Relaxed structures: SnGeSi8

In SnGeSi8, one Sn atom in 4 was replaced by Al, Ga or Bi. All runs used one cell of 40 atoms, in which the atoms and the lattice relaxed.

SnGeSi8 (R3m), relaxed in PBE (GPAW):
{"group": "R3m", "cell": {"a": 3.971, "c": 48.714}, "sites": [["Ge", "3a", 0, 0, 0.9521], ["Si", "3a", 0, 0, 0.0969], ["Si", "3a", 0, 0, 0.1452], ["Si", "3a", 0, 0, 0.3021], ["Si", "3a", 0, 0, 0.3506], ["Si", "3a", 0, 0, 0.5535], ["Si", "3a", 0, 0, 0.6994], ["Si", "3a", 0, 0, 0.7482], ["Si", "3a", 0, 0, 0.9021], ["Sn", "3a", 0, 0, 0.4998]]}

Al substituting for Sn in SnGeSi8 (R3m), 1 in 4, spin-polarized, relaxed in PBE (GPAW):
{"group": "R3m", "cell": {"a": 7.888, "c": 48.837}, "sites": [["Al", "3a", 0, 0, 0.9985], ["Ge", "3a", 0, 0, 0.5479], ["Ge", "9b", 0.1668, 0.3336, 0.8815], ["Si", "3a", 0, 0, 0.1495], ["Si", "3a", 0, 0, 0.198], ["Si", "3a", 0, 0, 0.3549], ["Si", "3a", 0, 0, 0.4031], ["Si", "3a", 0, 0, 0.5978], ["Si", "3a", 0, 0, 0.7516], ["Si", "3a", 0, 0, 0.8003], ["Si", "3a", 0, 0, 0.9479], ["Si", "9b", 0.0004, 0.5002, 0.7521], ["Si", "9b", 0.0006, 0.5003, 0.9464], ["Si", "9b", 0.0027, 0.5013, 0.598], ["Si", "9b", 0.1667, 0.3335, 0.134], ["Si", "9b", 0.1669, 0.3337, 0.4828], ["Si", "9b", 0.1669, 0.3339, 0.5313], ["Si", "9b", 0.167, 0.3339, 0.7361], ["Si", "9b", 0.1761, 0.3523, 0.688], ["Sn", "9b", 0.1695, 0.339, 0.3333]]}

Ga substituting for Sn in SnGeSi8 (R3m), 1 in 4, spin-polarized, relaxed in PBE (GPAW):
{"group": "R3m", "cell": {"a": 7.888, "c": 48.774}, "sites": [["Ga", "3a", 0, 0, 0.5014], ["Ge", "3a", 0, 0, 0.9521], ["Ge", "9b", 0.1668, 0.3336, 0.2851], ["Si", "3a", 0, 0, 0.0968], ["Si", "3a", 0, 0, 0.145], ["Si", "3a", 0, 0, 0.3018], ["Si", "3a", 0, 0, 0.3503], ["Si", "3a", 0, 0, 0.5516], ["Si", "3a", 0, 0, 0.6999], ["Si", "3a", 0, 0, 0.7487], ["Si", "3a", 0, 0, 0.9022], ["Si", "9b", 0.0006, 0.5003, 0.3506], ["Si", "9b", 0.0007, 0.5003, 0.3021], ["Si", "9b", 0.0011, 0.5006, 0.0974], ["Si", "9b", 0.0193, 0.5096, 0.1456], ["Si", "9b", 0.1667, 0.3334, 0.0327], ["Si", "9b", 0.167, 0.334, 0.8869], ["Si", "9b", 0.167, 0.334, 0.0813], ["Si", "9b", 0.1682, 0.3364, 0.2352], ["Sn", "9b", 0.005, 0.5025, 0.5]]}

Bi substituting for Sn in SnGeSi8 (R3m), 1 in 4, relaxed in PBE (GPAW):
{"group": "R3m", "cell": {"a": 7.947, "c": 48.798}, "sites": [["Bi", "3a", 0, 0, 0.5001], ["Ge", "3a", 0, 0, 0.0477], ["Ge", "9b", 0.1667, 0.3334, 0.3807], ["Si", "3a", 0, 0, 0.0975], ["Si", "3a", 0, 0, 0.2525], ["Si", "3a", 0, 0, 0.3011], ["Si", "3a", 0, 0, 0.4435], ["Si", "3a", 0, 0, 0.6491], ["Si", "3a", 0, 0, 0.6976], ["Si", "3a", 0, 0, 0.8553], ["Si", "3a", 0, 0, 0.9036], ["Si", "9b", 0.0002, 0.5001, 0.6494], ["Si", "9b", 0.0003, 0.5001, 0.9041], ["Si", "9b", 0.0005, 0.5002, 0.6979], ["Si", "9b", 0.0136, 0.5068, 0.8559], ["Si", "9b", 0.1667, 0.3334, 0.6342], ["Si", "9b", 0.167, 0.3339, 0.7793], ["Si", "9b", 0.167, 0.3341, 0.5856], ["Si", "9b", 0.1679, 0.3358, 0.4306], ["Sn", "9b", 0.0038, 0.5019, 0.4996]]}
